Relaxed structures: HfTiV2Ge2

In HfTiV2Ge2, one Ti atom in 5 was replaced by Mg or Nb. All runs used one cell of 30 atoms, in which the atoms and the lattice relaxed.

HfTiV2Ge2 (I4mm), relaxed in r2SCAN (our DFT code):
{"group": "I4mm", "cell": {"a": 3.654, "c": 14.157}, "sites": [["Ge", "2a", 0, 0, 0.1898], ["Ge", "2a", 0, 0, 0.4519], ["Hf", "2a", 0, 0, 0.9991], ["Ti", "2a", 0, 0, 0.647], ["V", "4b", 0, 0.5, 0.3202]]}

HfTiV2Ge2 (I4mm), relaxed in SG4 (VASP):
{"group": "I4mm", "cell": {"a": 3.628, "c": 14.095}, "sites": [["Ge", "2a", 0, 0, 0.19], ["Ge", "2a", 0, 0, 0.4518], ["Hf", "2a", 0, 0, 0.9997], ["Ti", "2a", 0, 0, 0.6461], ["V", "4b", 0, 0.5, 0.3203]]}

HfTiV2Ge2 (I4mm), relaxed in HSE06 (our DFT code):
{"group": "I4mm", "cell": {"a": 3.639, "c": 14.168}, "sites": [["Ge", "2a", 0, 0, 0.1905], ["Ge", "2a", 0, 0, 0.4509], ["Hf", "2a", 0, 0, 0.0001], ["Ti", "2a", 0, 0, 0.6464], ["V", "4b", 0, 0.5, 0.3202]]}

Mg substituting for Ti in HfTiV2Ge2 (I4mm), 1 in 5, relaxed in r2SCAN (our DFT code):
{"group": "I4", "cell": {"a": 8.211, "c": 14.161}, "sites": [["Ge", "2a", 0, 0, 0.3893], ["Ge", "2a", 0, 0, 0.6493], ["Ge", "8c", 0.1012, 0.7007, 0.1521], ["Ge", "8c", 0.1015, 0.6922, 0.8905], ["Hf", "2a", 0, 0, 0.1977], ["Hf", "8c", 0.0997, 0.6979, 0.6989], ["Mg", "2a", 0, 0, 0.8466], ["Ti", "8c", 0.1031, 0.701, 0.3468], ["V", "4b", 0, 0.5, 0.0216], ["V", "8c", 0.0985, 0.1997, 0.5199], ["V", "8c", 0.1015, 0.202, 0.0205]]}

Mg substituting for Ti in HfTiV2Ge2 (I4mm), 1 in 5, relaxed in PBEsol (our DFT code):
{"group": "I4", "cell": {"a": 8.144, "c": 14.09}, "sites": [["Ge", "2a", 0, 0, 0.3896], ["Ge", "2a", 0, 0, 0.6492], ["Ge", "8c", 0.1013, 0.7008, 0.1521], ["Ge", "8c", 0.1015, 0.6921, 0.8907], ["Hf", "2a", 0, 0, 0.1984], ["Hf", "8c", 0.0997, 0.6978, 0.6991], ["Mg", "2a", 0, 0, 0.8454], ["Ti", "8c", 0.103, 0.7012, 0.3461], ["V", "4b", 0, 0.5, 0.0218], ["V", "8c", 0.099, 0.1995, 0.52], ["V", "8c", 0.1009, 0.2014, 0.0207]]}

Mg substituting for Ti in HfTiV2Ge2 (I4mm), 1 in 5, relaxed in SG4 (VASP):
{"group": "I4", "cell": {"a": 8.151, "c": 14.1}, "sites": [["Ge", "2a", 0, 0, 0.3897], ["Ge", "2a", 0, 0, 0.6491], ["Ge", "8c", 0.1012, 0.7008, 0.152], ["Ge", "8c", 0.1014, 0.6922, 0.8908], ["Hf", "2a", 0, 0, 0.1985], ["Hf", "8c", 0.0997, 0.6978, 0.6992], ["Mg", "2a", 0, 0, 0.8452], ["Ti", "8c", 0.103, 0.7012, 0.3459], ["V", "4b", 0, 0.5, 0.0218], ["V", "8c", 0.099, 0.1995, 0.5201], ["V", "8c", 0.1009, 0.2013, 0.0207]]}

Mg substituting for Ti in HfTiV2Ge2 (I4mm), 1 in 5, relaxed in HSE06 (our DFT code):
{"group": "I4", "cell": {"a": 8.179, "c": 14.174}, "sites": [["Ge", "2a", 0, 0, 0.3899], ["Ge", "2a", 0, 0, 0.6478], ["Ge", "8c", 0.1011, 0.7008, 0.1508], ["Ge", "8c", 0.1016, 0.6902, 0.8913], ["Hf", "2a", 0, 0, 0.1984], ["Hf", "8c", 0.0994, 0.6985, 0.7002], ["Mg", "2a", 0, 0, 0.8466], ["Ti", "8c", 0.1045, 0.7011, 0.3463], ["V", "4b", 0, 0.5, 0.0217], ["V", "8c", 0.0981, 0.1999, 0.5198], ["V", "8c", 0.1026, 0.2027, 0.0202]]}

Nb substituting for Ti in HfTiV2Ge2 (I4mm), 1 in 5, relaxed in r2SCAN (our DFT code):
{"group": "I4", "cell": {"a": 8.17, "c": 14.178}, "sites": [["Ge", "2a", 0, 0, 0.3901], ["Ge", "2a", 0, 0, 0.6501], ["Ge", "8c", 0.0996, 0.7001, 0.1517], ["Ge", "8c", 0.1006, 0.6974, 0.8903], ["Hf", "2a", 0, 0, 0.1993], ["Hf", "8c", 0.0998, 0.7009, 0.6995], ["Nb", "2a", 0, 0, 0.8457], ["Ti", "8c", 0.1009, 0.7002, 0.3467], ["V", "4b", 0, 0.5, 0.0205], ["V", "8c", 0.1003, 0.2003, 0.5204], ["V", "8c", 0.1004, 0.2005, 0.0202]]}

Nb substituting for Ti in HfTiV2Ge2 (I4mm), 1 in 5, relaxed in PBEsol (our DFT code):
{"group": "I4", "cell": {"a": 8.106, "c": 14.102}, "sites": [["Ge", "2a", 0, 0, 0.3901], ["Ge", "2a", 0, 0, 0.6503], ["Ge", "8c", 0.0997, 0.7001, 0.1516], ["Ge", "8c", 0.1006, 0.6972, 0.8904], ["Hf", "2a", 0, 0, 0.1996], ["Hf", "8c", 0.0998, 0.7008, 0.6999], ["Nb", "2a", 0, 0, 0.8456], ["Ti", "8c", 0.101, 0.7002, 0.3461], ["V", "4b", 0, 0.5, 0.0206], ["V", "8c", 0.1002, 0.2002, 0.5204], ["V", "8c", 0.1005, 0.2006, 0.0202]]}

Nb substituting for Ti in HfTiV2Ge2 (I4mm), 1 in 5, relaxed in SG4 (VASP):
{"group": "I4", "cell": {"a": 8.113, "c": 14.109}, "sites": [["Ge", "2a", 0, 0, 0.3902], ["Ge", "2a", 0, 0, 0.6503], ["Ge", "8c", 0.0997, 0.7001, 0.1515], ["Ge", "8c", 0.1006, 0.6974, 0.8904], ["Hf", "2a", 0, 0, 0.1997], ["Hf", "8c", 0.0998, 0.7008, 0.6999], ["Nb", "2a", 0, 0, 0.8454], ["Ti", "8c", 0.101, 0.7002, 0.346], ["V", "4b", 0, 0.5, 0.0206], ["V", "8c", 0.1001, 0.2002, 0.5205], ["V", "8c", 0.1005, 0.2006, 0.0202]]}

Nb substituting for Ti in HfTiV2Ge2 (I4mm), 1 in 5, relaxed in HSE06 (our DFT code):
{"group": "I4", "cell": {"a": 8.14, "c": 14.17}, "sites": [["Ge", "2a", 0, 0, 0.3908], ["Ge", "2a", 0, 0, 0.6494], ["Ge", "8c", 0.0995, 0.7, 0.1508], ["Ge", "8c", 0.1005, 0.6976, 0.8907], ["Hf", "2a", 0, 0, 0.2001], ["Hf", "8c", 0.0999, 0.7011, 0.7003], ["Nb", "2a", 0, 0, 0.8451], ["Ti", "8c", 0.1007, 0.7004, 0.3464], ["V", "4b", 0, 0.5, 0.0204], ["V", "8c", 0.1004, 0.2004, 0.0201], ["V", "8c", 0.1005, 0.2004, 0.5203]]}
